BaNiSnGe2 (I4mm)

The starting structure is a calculated one from the Open Quantum Materials Database.

How was it computed?
Structure relaxed by r2SCAN in a DFT program. Relaxed separately: the hybrid HSE06.

Computing times, on virtual CPUs of a shared AMD EPYC server
Method | k-points | One run
r2SCAN | 9×9×9 | 81 s on 1 CPU
r2SCAN+SOC | 9×9×9 | 3 min on 1 CPU
HSE06 | 7×7×7 | 1.7 min on 4 CPUs
PBEsol+DMFT (w2dynamics) | 10×10×10 | not given
One run is the wall time to compute the 5-atom cell from scratch, at fixed geometry with those k-points, plus any analysis of its bands, orbitals and charges, which differs between methods. DMFT's k-points and times are for primitive cells, which can have fewer atoms, and one run covers its bands and all the iterations of its loop.

The properties listed below are for a state with no moment on Ni. The plasma energy is the unscreened one, from the bands' slopes on the Fermi surface, which was sampled on a fine grid of its own, and not on the k-mesh. It is not the plasmon's energy, which is shifted by transitions between bands. Among metals that have been measured, Drude fits to optical data mostly come within 10% of such values for simple and noble metals. They are up to about 40% lower for transition metals and their compounds, and lower still for strongly correlated ones. The mean over directions is a root mean square. The resistivity is only the part that phonons cause in a perfect, ordered crystal, by the Boltzmann equation with harmonic phonons and no thermal expansion. In tests, half of 74 compounds measured 1.1 to 2 times r2SCAN's value, or 1.2 to 2.1 times PBEsol's, in part from their defects. A quarter measured more, carbides often several times as much, and a few about a third less than was computed. The mean over directions is the inverse of the mean conductivity, and is near a polycrystal's value. HSE06 tends to make a metal's bands too wide and its moments too large, so a GGA is often nearer to measurement.

What does the calculation predict?
Method | Formation energy (eV/atom) | Volume per atom (Å³) | Resistivity from phonons at 300 K (mean over directions), in μΩ cm | Drude plasma energy (mean over directions), in eV
r2SCAN | −0.429 | 22.12 | 18.5 | 4.78
HSE06 | −0.430 | 21.94 | n/a | n/a

It has no band gap in r2SCAN, and the states at the Fermi level are mainly Ge p and Ni d. It has none in HSE06 either. Dynamical mean-field theory (PBEsol+DMFT in w2dynamics; U = 8.5 eV and J = 0.93 eV on Ni d) describes the paramagnet at 600 K. Such results depend on U and J. The paramagnet is a Fermi liquid. It has a mass enhancement of 1.1 and no large unscreened d moment.

What is known of its stability?
At 0 K, r2SCAN finds no imaginary vibration in a supercell of 135 atoms.

Where are the atoms?
data_BaNiSnGe2
_symmetry_space_group_name_H-M 'I4mm'
_symmetry_Int_Tables_number 107
_cell_length_a 4.621
_cell_length_b 4.621
_cell_length_c 10.36
_cell_angle_alpha 90
_cell_angle_beta 90
_cell_angle_gamma 90
loop_
_atom_site_label
_atom_site_fract_x
_atom_site_fract_y
_atom_site_fract_z
Ni1 0 0 0.6601
Ge1 0 0.5 0.243
Sn1 0 0 0.4056
Ba1 0 0 0.0015